Relaxed structures: CsRb3K2As2

In CsRb3K2As2, one Cs atom in 4 was replaced by Sr or Ba. All runs used one cell of 32 atoms, in which the atoms and the lattice relaxed.

CsRb3K2As2 (P3m1), relaxed in PBEsol (VASP):
{"group": "P3m1", "cell": {"a": 5.855, "c": 10.912}, "sites": [["As", "1a", 0, 0, 0.3377], ["As", "1c", "2/3", "1/3", 0.8307], ["Cs", "1a", 0, 0, 0.999], ["K", "1b", "1/3", "2/3", 0.3396], ["K", "1b", "1/3", "2/3", 0.828], ["Rb", "1a", 0, 0, 0.6634], ["Rb", "1c", "2/3", "1/3", 0.168], ["Rb", "1c", "2/3", "1/3", 0.5033]]}

Sr substituting for Cs in CsRb3K2As2 (P3m1), 1 in 4, relaxed in r2SCAN (VASP):
{"group": "P3m1", "cell": {"a": 11.837, "c": 10.937}, "sites": [["As", "1a", 0, 0, 0.7275], ["As", "1b", "1/3", "2/3", 0.1649], ["As", "3d", 0.0009, 0.5005, 0.6534], ["As", "3d", 0.308, 0.154, 0.158], ["Cs", "3d", 0.0025, 0.5012, 0.9917], ["K", "1c", "2/3", "1/3", 0.1669], ["K", "1c", "2/3", "1/3", 0.6711], ["K", "3d", 0.1646, 0.3292, 0.6669], ["K", "3d", 0.1693, 0.3386, 0.1702], ["Rb", "1a", 0, 0, 0.369], ["Rb", "1b", "1/3", "2/3", 0.4982], ["Rb", "1b", "1/3", "2/3", 0.826], ["Rb", "3d", 0.0116, 0.5058, 0.3305], ["Rb", "3d", 0.3327, 0.1664, 0.8303], ["Rb", "3d", 0.3563, 0.1782, 0.4903], ["Sr", "1a", 0, 0, 0.0233]]}

Sr substituting for Cs in CsRb3K2As2 (P3m1), 1 in 4, relaxed in PBEsol (VASP):
{"group": "P3m1", "cell": {"a": 11.744, "c": 10.802}, "sites": [["As", "1a", 0, 0, 0.7281], ["As", "1b", "1/3", "2/3", 0.1634], ["As", "3d", 0.0006, 0.5003, 0.6534], ["As", "3d", 0.3093, 0.1547, 0.1579], ["Cs", "3d", 0.0025, 0.5013, 0.9905], ["K", "1c", "2/3", "1/3", 0.1667], ["K", "1c", "2/3", "1/3", 0.6776], ["K", "3d", 0.1646, 0.3291, 0.6655], ["K", "3d", 0.1689, 0.3379, 0.1696], ["Rb", "1a", 0, 0, 0.3718], ["Rb", "1b", "1/3", "2/3", 0.4978], ["Rb", "1b", "1/3", "2/3", 0.8274], ["Rb", "3d", 0.0131, 0.5066, 0.3304], ["Rb", "3d", 0.3298, 0.1649, 0.8315], ["Rb", "3d", 0.3593, 0.1797, 0.4893], ["Sr", "1a", 0, 0, 0.024]]}

Ba substituting for Cs in CsRb3K2As2 (P3m1), 1 in 4, relaxed in r2SCAN (VASP):
{"group": "P3m1", "cell": {"a": 11.851, "c": 10.976}, "sites": [["As", "1a", 0, 0, 0.715], ["As", "1b", "1/3", "2/3", 0.1658], ["As", "3d", 0.0001, 0.5001, 0.6538], ["As", "3d", 0.3132, 0.1566, 0.1598], ["Ba", "1a", 0, 0, 0.0241], ["Cs", "3d", 0.0022, 0.5011, 0.9924], ["K", "1c", "2/3", "1/3", 0.1672], ["K", "1c", "2/3", "1/3", 0.6704], ["K", "3d", 0.1653, 0.3307, 0.6642], ["K", "3d", 0.1699, 0.3397, 0.1733], ["Rb", "1a", 0, 0, 0.3715], ["Rb", "1b", "1/3", "2/3", 0.4975], ["Rb", "1b", "1/3", "2/3", 0.8264], ["Rb", "3d", 0.009, 0.5045, 0.3311], ["Rb", "3d", 0.3334, 0.1667, 0.8285], ["Rb", "3d", 0.3538, 0.1769, 0.4914]]}

Ba substituting for Cs in CsRb3K2As2 (P3m1), 1 in 4, relaxed in PBEsol (VASP):
{"group": "P3m1", "cell": {"a": 11.757, "c": 10.833}, "sites": [["As", "1a", 0, 0, 0.7171], ["As", "1b", "1/3", "2/3", 0.164], ["As", "3d", 0.3135, 0.1567, 0.1592], ["As", "3d", 0.5, 0, 0.6539], ["Ba", "1a", 0, 0, 0.0253], ["Cs", "3d", 0.0022, 0.5011, 0.9911], ["K", "1c", "2/3", "1/3", 0.1671], ["K", "1c", "2/3", "1/3", 0.6763], ["K", "3d", 0.1652, 0.3304, 0.6631], ["K", "3d", 0.1696, 0.3391, 0.1726], ["Rb", "1a", 0, 0, 0.3745], ["Rb", "1b", "1/3", "2/3", 0.4968], ["Rb", "1b", "1/3", "2/3", 0.8276], ["Rb", "3d", 0.0105, 0.5052, 0.331], ["Rb", "3d", 0.3302, 0.1651, 0.8299], ["Rb", "3d", 0.357, 0.1785, 0.4901]]}
